Relaxed structures: LaScPt2Zn

Films of LaScPt2Zn with (100) faces were cut to different thicknesses. Each has the bulk's composition, and bare surfaces. The in-plane lattice was held at the bulk's, and all atoms relaxed.

LaScPt2Zn (I-4m2), relaxed in PBEsol (Quantum ESPRESSO):
{"group": "I-4m2", "cell": {"a": 4.048, "c": 12.326}, "sites": [["La", "2a", 0, 0, 0], ["Pt", "4e", 0, 0, 0.3902], ["Sc", "2c", 0, 0.5, 0.25], ["Zn", "2d", 0, 0.5, 0.75]]}

The (100) surface of LaScPt2Zn (I-4m2), 4.1 Å film, relaxed in r2SCAN (VASP):
10
Lattice="4.0911 0 0 0 12.473 0 0 0 15.0255" pbc="T T F"
Sc 0 2.918 6.293
La 2.046 6.245 6.591
Zn 0 9.595 6.664
Pt 2.046 1.343 6.855
Pt 2.046 11.08 6.952
Pt 0 4.843 8.074
Pt 0 7.58 8.171
La 0 0.009 8.434
Zn 2.046 3.359 8.361
Sc 2.046 9.155 8.732

The (100) surface of LaScPt2Zn (I-4m2), 4.1 Å film, relaxed in PBEsol (Quantum ESPRESSO):
10
Lattice="4.0478 0 0 0 12.3261 0 0 0 15.0255" pbc="T T F"
Sc 0 2.902 6.351
La 2.024 6.155 6.619
Zn 0 9.466 6.615
Pt 2.024 1.331 6.861
Pt 2.024 10.961 6.886
Pt 0 4.798 8.14
Pt 0 7.494 8.165
Zn 2.024 3.303 8.41
La 0 12.318 8.407
Sc 2.024 9.066 8.674

The (100) surface of LaScPt2Zn (I-4m2), 6.1 Å film, relaxed in r2SCAN (VASP):
15
Lattice="4.0911 0 0 0 12.473 0 0 0 17.051" pbc="T T F"
Sc 0 2.95 6.486
Zn 0 9.532 6.486
Pt 2.046 11.08 6.513
Pt 2.046 1.301 6.642
La 2.046 6.292 6.745
Zn 2.046 3.092 8.526
Pt 0 4.79 8.526
Pt 0 7.673 8.526
Sc 2.046 9.477 8.526
La 0 12.443 8.526
La 2.046 6.292 10.306
Pt 2.046 1.301 10.409
Pt 2.046 11.08 10.538
Sc 0 2.95 10.565
Zn 0 9.532 10.565

The (100) surface of LaScPt2Zn (I-4m2), 6.1 Å film, relaxed in PBEsol (Quantum ESPRESSO):
15
Lattice="4.0478 0 0 0 12.3261 0 0 0 17.051" pbc="T T F"
Sc 0 2.917 6.511
Zn 0 9.4 6.507
Pt 2.024 10.953 6.527
Pt 2.024 1.286 6.678
La 2.024 6.207 6.75
Zn 2.024 3.086 8.526
Pt 0 4.762 8.526
Pt 0 7.574 8.526
Sc 2.024 9.369 8.526
La 0 12.292 8.526
La 2.024 6.207 10.301
Pt 2.024 1.286 10.373
Sc 0 2.917 10.54
Zn 0 9.4 10.544
Pt 2.024 10.953 10.524

The (100) surface of LaScPt2Zn (I-4m2), 8.1 Å film, relaxed in r2SCAN (VASP):
20
Lattice="4.0911 0 0 0 12.473 0 0 0 19.0765" pbc="T T F"
Sc 0 2.903 6.342
Pt 2.046 1.259 6.606
Zn 0 9.505 6.571
Pt 2.046 11.046 6.607
La 2.046 6.36 6.703
Pt 0 4.819 8.244
Zn 2.046 3.112 8.406
La 0 0.011 8.526
Pt 0 7.658 8.476
Sc 2.046 9.455 8.647
Sc 0 3.219 10.43
Pt 2.046 1.422 10.6
La 2.046 6.247 10.55
Zn 0 9.349 10.67
Pt 2.046 11.056 10.832
La 0 0.123 12.374
Zn 2.046 3.269 12.506
Pt 0 4.809 12.469
Pt 0 7.496 12.471
Sc 2.046 9.14 12.735

The (100) surface of LaScPt2Zn (I-4m2), 8.1 Å film, relaxed in PBEsol (Quantum ESPRESSO):
20
Lattice="4.0478 0 0 0 12.3261 0 0 0 19.0765" pbc="T T F"
Sc 0 2.87 6.396
Zn 0 9.377 6.58
Pt 2.024 10.915 6.604
Pt 2.024 1.241 6.653
La 2.024 6.295 6.727
Pt 0 4.785 8.278
Zn 2.024 3.08 8.439
La 0 0.001 8.526
Pt 0 7.558 8.495
Sc 2.024 9.347 8.635
Sc 0 3.184 10.442
Pt 2.024 1.395 10.581
La 2.024 6.164 10.551
Zn 0 9.243 10.638
Pt 2.024 10.948 10.798
La 0 0.131 12.35
Pt 0 7.404 12.424
Zn 2.024 3.214 12.497
Pt 0 4.751 12.472
Sc 2.024 9.033 12.681
